Orthorhombic Sn5Ge2Si5 from first principles

The starting structure is that of Si (Fd-3m), with 5/12 of the Si replaced by Sn and 1/6 of the Si replaced by Ge in one ordered arrangement.

VASP relaxed the cell in PBEsol, with PBE PAW potentials (Si, Ge_d, Sn_d), a 520 eV cutoff, Gaussian smearing of 0.1 eV. A copy was also relaxed with the machine-learned potential PET-MAD-S 1.6.

Computing times, on virtual CPUs of a shared server
Method | k-points | Work | Runs | Total CPU time
PBEsol (VASP) | 8×8×2 or 10×10×3 | 4 cells of 12 atoms, relaxed | 33 | 3.6 h
MS2 (VASP) | 8×8×2 | 2 cells of 12 atoms, fixed geometry | 13 | 4.5 h
PET-MAD-S 1.6 | n/a | 4 cells of 12 atoms, relaxed, some with phonons and elastic constants | 282 | 3.3 min
This crystal was computed as one of a series. A total includes any relaxation, mostly from another method's geometry, and further runs for band edges, spin states, other properties or references, whose cells and meshes can differ.

data_Sn5Ge2Si5
_symmetry_space_group_name_H-M 'Pmm2'
_symmetry_Int_Tables_number 25
_cell_length_a 4.17
_cell_length_b 4.199
_cell_length_c 17.869
_cell_angle_alpha 90
_cell_angle_beta 90
_cell_angle_gamma 90
loop_
_atom_site_label
_atom_site_fract_x
_atom_site_fract_y
_atom_site_fract_z
Si1 0 0 0.1562
Si2 0 0 0.5015
Si3 0.5 0 0.9171
Si4 0 0 0.8476
Si5 0 0.5 0.0877
Ge1 0.5 0 0.2292
Ge2 0.5 0.5 0.6745
Sn1 0 0.5 0.418
Sn2 0.5 0.5 0.3164
Sn3 0.5 0 0.5872
Sn4 0 0.5 0.7627
Sn5 0.5 0.5 0.002

At 0 K, PET-MAD-S 1.6 finds no imaginary vibration in a supercell of 48 atoms. In PBEsol it is unstable against its elements.

Formation energy (eV/atom): PBEsol gives 0.117, PET-MAD-S 1.6 gives 0.124
Volume per atom (Å³): PBEsol gives 26.08, PET-MAD-S 1.6 gives 26.41
Bulk modulus (GPa): PET-MAD-S 1.6 gives 60

It has no band gap in PBEsol.